Sc4La3GaO12 (P-1)

Sc4La3GaO12 was built from YGaO3 (Pnma) by replacing 75% of the Ga by Al in an ordered pattern, then replacing Y by Sc, then replacing Al by La.

The geometry is from r2SCAN (our DFT code, 500 eV cutoff) under symmetry constraints. Single-point runs followed with the hybrid HSE06 (VASP).

Computing times, on virtual CPUs of a shared AMD EPYC server
Method | k-points | One run
r2SCAN (our DFT code) | 4×3×4 | 2 min on 1 CPU
r2SCAN (our DFT code, second run) | 4×3×4 | 79 s on 1 CPU
TM (VASP) | 4×3×4 | not given
DD-RSH-CAM (our DFT code) | 2×2×2 | 87 s on 1 CPU
HSE06 (VASP) | 3×2×3 | not given
One run is the wall time to compute the 20-atom cell from scratch, at fixed geometry with those k-points, plus any analysis of its bands, orbitals and charges, which differs between methods. One run of DD-RSH-CAM (our DFT code) leaves out the run for its permittivity. Semilocal runs correct the energies, forces and stresses of HSE06 (VASP) for a coarse k-mesh, and a single run's time leaves them out.

A machine-learned potential finds that this structure, once disturbed, distorts and gains at least 137 meV per atom. The HSE06 k-mesh is coarse, which can put its gap about 0.05 eV off.

The crystal is triclinic (P-1). Its primitive cell in fractional coordinates:
a, b, c = 5.753, 8.533, 5.659 Å; α, β, γ = 92.01°, 93.72°, 97.01°
O 0.3526 0.2536 0.6633
O 0.6474 0.7464 0.3367
O 0.1411 0.7344 0.157
O 0.8589 0.2656 0.843
O 0.1554 0.5571 0.6973
O 0.8446 0.4429 0.3027
O 0.3038 0.4507 0.1232
O 0.6962 0.5493 0.8768
O 0.6253 0.8787 0.8514
O 0.3747 0.1213 0.1486
O 0.8654 0.1075 0.359
O 0.1346 0.8925 0.641
La 0 0 0
La 0.5 0 0.5
La 0.5 0.5 0.5
Ga 0 0.5 0
Sc 0.0125 0.2914 0.5353
Sc 0.9875 0.7086 0.4647
Sc 0.4678 0.7029 0.0114
Sc 0.5322 0.2971 0.9886

At 0 K, r2SCAN finds it unstable, with imaginary vibration at the zone centre (down to 79i cm⁻¹).

Band gap (eV): r2SCAN gives 3.52, HSE06 gives 4.52
Formation energy (eV/atom): r2SCAN gives −3.366
Volume per atom (Å³): r2SCAN gives 13.74

In r2SCAN the gap is indirect; the valence edge is mainly O p; the conduction edge is mainly Sc d and La d. The hybrid DD-RSH-CAM in our DFT code disagrees on the band gap, giving 5.71 eV.